Relaxed structures: CsRb2KS2

A uniaxial stress strained CsRb2KS2 along [100]. Positive strain is tensile. Indices refer to the conventional cell of the ordered crystal (P-4m2). The atoms and the rest of the lattice relaxed, so that the only stress is the imposed one.

CsRb2KS2 (P-4m2), relaxed in rev-vdW-DF2 (VASP):
{"group": "P-4m2", "cell": {"a": 5.476, "c": 7.743}, "sites": [["Cs", "1a", 0, 0, 0], ["K", "1d", 0, 0, 0.5], ["Rb", "1b", 0.5, 0.5, 0], ["Rb", "1c", 0.5, 0.5, 0.5], ["S", "2g", 0, 0.5, 0.2634]]}

CsRb2KS2 (P-4m2), relaxed in PBEsol+D3(BJ) (SIESTA):
{"group": "P-4m2", "cell": {"a": 5.334, "c": 7.542}, "sites": [["Cs", "1a", 0, 0, 0], ["K", "1d", 0, 0, 0.5], ["Rb", "1b", 0.5, 0.5, 0], ["Rb", "1c", 0.5, 0.5, 0.5], ["S", "2g", 0, 0.5, 0.2622]]}

CsRb2KS2 (P-4m2), +1.2% uniaxial strain along [100], relaxed in r2SCAN (our DFT code):
{"group": "Pmm2", "cell": {"a": 5.478, "b": 5.576, "c": 7.772}, "sites": [["Cs", "1a", 0, 0, 0.0021], ["K", "1a", 0, 0, 0.4991], ["Rb", "1d", 0.5, 0.5, 0.5016], ["Rb", "1d", 0.5, 0.5, 0.9986], ["S", "1b", 0, 0.5, 0.263], ["S", "1c", 0.5, 0, 0.7356]]}

CsRb2KS2 (P-4m2), +1.2% uniaxial strain along [100], relaxed in PBEsol (our DFT code):
{"group": "Pmm2", "cell": {"a": 5.404, "b": 5.501, "c": 7.674}, "sites": [["Cs", "1a", 0, 0, 0.002], ["K", "1a", 0, 0, 0.4992], ["Rb", "1d", 0.5, 0.5, 0.5015], ["Rb", "1d", 0.5, 0.5, 0.9987], ["S", "1b", 0, 0.5, 0.2616], ["S", "1c", 0.5, 0, 0.7371]]}

CsRb2KS2 (P-4m2), +1.2% uniaxial strain along [100], relaxed in rev-vdW-DF2 (VASP):
{"group": "Pmm2", "cell": {"a": 5.443, "b": 5.541, "c": 7.727}, "sites": [["Cs", "1a", 0, 0, 0.0022], ["K", "1a", 0, 0, 0.499], ["Rb", "1d", 0.5, 0.5, 0.5016], ["Rb", "1d", 0.5, 0.5, 0.9985], ["S", "1b", 0, 0.5, 0.2628], ["S", "1c", 0.5, 0, 0.7359]]}

CsRb2KS2 (P-4m2), +1.2% uniaxial strain along [100], relaxed in PBEsol+D3(BJ) (SIESTA):
{"group": "Pmm2", "cell": {"a": 5.298, "b": 5.398, "c": 7.526}, "sites": [["Cs", "1a", 0, 0, 0.0025], ["K", "1a", 0, 0, 0.4984], ["Rb", "1d", 0.5, 0.5, 0.5021], ["Rb", "1d", 0.5, 0.5, 0.998], ["S", "1b", 0, 0.5, 0.2617], ["S", "1c", 0.5, 0, 0.7372]]}

CsRb2KS2 (P-4m2), +2.4% uniaxial strain along [100], relaxed in r2SCAN (our DFT code):
{"group": "Pmm2", "cell": {"a": 5.447, "b": 5.642, "c": 7.756}, "sites": [["Cs", "1a", 0, 0, 0.0041], ["K", "1a", 0, 0, 0.4983], ["Rb", "1d", 0.5, 0.5, 0.5032], ["Rb", "1d", 0.5, 0.5, 0.9973], ["S", "1b", 0, 0.5, 0.2623], ["S", "1c", 0.5, 0, 0.7348]]}

CsRb2KS2 (P-4m2), +2.4% uniaxial strain along [100], relaxed in PBEsol (our DFT code):
{"group": "Pmm2", "cell": {"a": 5.374, "b": 5.566, "c": 7.659}, "sites": [["Cs", "1a", 0, 0, 0.0038], ["K", "1a", 0, 0, 0.4985], ["Rb", "1d", 0.5, 0.5, 0.5029], ["Rb", "1d", 0.5, 0.5, 0.9975], ["S", "1b", 0, 0.5, 0.2608], ["S", "1c", 0.5, 0, 0.7364]]}

CsRb2KS2 (P-4m2), +2.4% uniaxial strain along [100], relaxed in rev-vdW-DF2 (VASP):
{"group": "Pmm2", "cell": {"a": 5.411, "b": 5.607, "c": 7.711}, "sites": [["Cs", "1a", 0, 0, 0.0042], ["K", "1a", 0, 0, 0.4982], ["Rb", "1d", 0.5, 0.5, 0.5032], ["Rb", "1d", 0.5, 0.5, 0.9972], ["S", "1b", 0, 0.5, 0.2621], ["S", "1c", 0.5, 0, 0.7352]]}

CsRb2KS2 (P-4m2), +2.4% uniaxial strain along [100], relaxed in PBEsol+D3(BJ) (SIESTA):
{"group": "Pmm2", "cell": {"a": 5.262, "b": 5.462, "c": 7.515}, "sites": [["Cs", "1a", 0, 0, 0.0049], ["K", "1a", 0, 0, 0.4969], ["Rb", "1d", 0.5, 0.5, 0.5042], ["Rb", "1d", 0.5, 0.5, 0.9962], ["S", "1b", 0, 0.5, 0.2611], ["S", "1c", 0.5, 0, 0.7367]]}

CsRb2KS2 (P-4m2), +3.6% uniaxial strain along [100], relaxed in r2SCAN (our DFT code):
{"group": "Pmm2", "cell": {"a": 5.417, "b": 5.708, "c": 7.741}, "sites": [["Cs", "1a", 0, 0, 0.006], ["K", "1a", 0, 0, 0.4977], ["Rb", "1d", 0.5, 0.5, 0.5046], ["Rb", "1d", 0.5, 0.5, 0.9961], ["S", "1b", 0, 0.5, 0.2615], ["S", "1c", 0.5, 0, 0.7341]]}

CsRb2KS2 (P-4m2), +3.6% uniaxial strain along [100], relaxed in PBEsol (our DFT code):
{"group": "Pmm2", "cell": {"a": 5.344, "b": 5.631, "c": 7.646}, "sites": [["Cs", "1a", 0, 0, 0.0056], ["K", "1a", 0, 0, 0.498], ["Rb", "1d", 0.5, 0.5, 0.5041], ["Rb", "1d", 0.5, 0.5, 0.9965], ["S", "1b", 0, 0.5, 0.2601], ["S", "1c", 0.5, 0, 0.7358]]}

CsRb2KS2 (P-4m2), +3.6% uniaxial strain along [100], relaxed in rev-vdW-DF2 (VASP):
{"group": "Pmm2", "cell": {"a": 5.38, "b": 5.673, "c": 7.697}, "sites": [["Cs", "1a", 0, 0, 0.0061], ["K", "1a", 0, 0, 0.4974], ["Rb", "1d", 0.5, 0.5, 0.5047], ["Rb", "1d", 0.5, 0.5, 0.9959], ["S", "1b", 0, 0.5, 0.2613], ["S", "1c", 0.5, 0, 0.7345]]}

CsRb2KS2 (P-4m2), +3.6% uniaxial strain along [100], relaxed in PBEsol+D3(BJ) (SIESTA):
{"group": "Pmm2", "cell": {"a": 5.23, "b": 5.526, "c": 7.499}, "sites": [["Cs", "1a", 0, 0, 0.0072], ["K", "1a", 0, 0, 0.4956], ["Rb", "1d", 0.5, 0.5, 0.5062], ["Rb", "1d", 0.5, 0.5, 0.9943], ["S", "1b", 0, 0.5, 0.2605], ["S", "1c", 0.5, 0, 0.7361]]}

CsRb2KS2 (P-4m2), +3.6% uniaxial strain along [100], other dimensions held, relaxed in r2SCAN (our DFT code):
{"group": "Pmm2", "cell": {"a": 5.51, "b": 5.708, "c": 7.79}, "sites": [["Cs", "1a", 0, 0, 0.0039], ["K", "1a", 0, 0, 0.499], ["Rb", "1d", 0.5, 0.5, 0.5026], ["Rb", "1d", 0.5, 0.5, 0.9977], ["S", "1b", 0, 0.5, 0.2619], ["S", "1c", 0.5, 0, 0.7349]]}

CsRb2KS2 (P-4m2), +3.6% uniaxial strain along [100], other dimensions held, relaxed in PBEsol (our DFT code):
{"group": "Pmm2", "cell": {"a": 5.436, "b": 5.631, "c": 7.69}, "sites": [["Cs", "1a", 0, 0, 0.0036], ["K", "1a", 0, 0, 0.4992], ["Rb", "1d", 0.5, 0.5, 0.5023], ["Rb", "1d", 0.5, 0.5, 0.9979], ["S", "1b", 0, 0.5, 0.2604], ["S", "1c", 0.5, 0, 0.7365]]}

CsRb2KS2 (P-4m2), +3.6% uniaxial strain along [100], other dimensions held, relaxed in rev-vdW-DF2 (VASP):
{"group": "Pmm2", "cell": {"a": 5.476, "b": 5.673, "c": 7.743}, "sites": [["Cs", "1a", 0, 0, 0.0039], ["K", "1a", 0, 0, 0.4988], ["Rb", "1d", 0.5, 0.5, 0.5027], ["Rb", "1d", 0.5, 0.5, 0.9975], ["S", "1b", 0, 0.5, 0.2617], ["S", "1c", 0.5, 0, 0.7353]]}

CsRb2KS2 (P-4m2), +3.6% uniaxial strain along [100], other dimensions held, relaxed in PBEsol+D3(BJ) (SIESTA):
{"group": "Pmm2", "cell": {"a": 5.334, "b": 5.526, "c": 7.543}, "sites": [["Cs", "1a", 0, 0, 0.0045], ["K", "1a", 0, 0, 0.4977], ["Rb", "1d", 0.5, 0.5, 0.5036], ["Rb", "1d", 0.5, 0.5, 0.9965], ["S", "1b", 0, 0.5, 0.2608], ["S", "1c", 0.5, 0, 0.737]]}
